Relaxed structures: AgSbTe

Superlattices of AgSbTe and AgSbSe were built with (010) interfaces. Each has n planes of Te and then n of Se, and n was varied. Indices refer to the conventional cell of the ordered crystal (Pnma). Each stands free: its atoms and lattice relaxed, so the two kinds of layer share one in-plane lattice. The two pure crystals are given unstrained, in the same structure.

Ag2Sb2TeSe (Pmc21), 1 + 1 superlattice, relaxed in PBEsol (VASP):
{"group": "Pmc2_1", "cell": {"a": 4.431, "b": 6.335, "c": 12.895}, "sites": [["Ag", "2a", 0, 0.3315, 0.3241], ["Ag", "2b", 0.5, 0.2116, 0.6728], ["Sb", "2a", 0, 0.3882, 0.9843], ["Sb", "2b", 0.5, 0.104, 0.0267], ["Se", "2a", 0, 0.4201, 0.6622], ["Te", "2b", 0.5, 0.0813, 0.3298]]}

Ag2Sb2TeSe (P21/c), 2 + 2 superlattice, relaxed in PBEsol (VASP):
{"group": "P2_1/c", "cell": {"a": 8.842, "b": 6.356, "c": 12.898, "beta": 90.06}, "sites": [["Ag", "4e", 0.1356, 0.5448, 0.6719], ["Ag", "4e", 0.3823, 0.0761, 0.8239], ["Sb", "4e", 0.1264, 0.6374, 0.0259], ["Sb", "4e", 0.3765, 0.1472, 0.4841], ["Se", "4e", 0.3827, 0.1701, 0.1646], ["Te", "4e", 0.1299, 0.6688, 0.3318]]}

AgSbSe (Pnma), relaxed in PBEsol (VASP):
{"group": "Pnma", "cell": {"a": 12.648, "b": 4.306, "c": 6.27}, "sites": [["Ag", "4c", 0.1734, 0.25, 0.0493], ["Sb", "4c", 0.0177, 0.25, 0.3501], ["Se", "4c", 0.169, 0.75, 0.819]]}
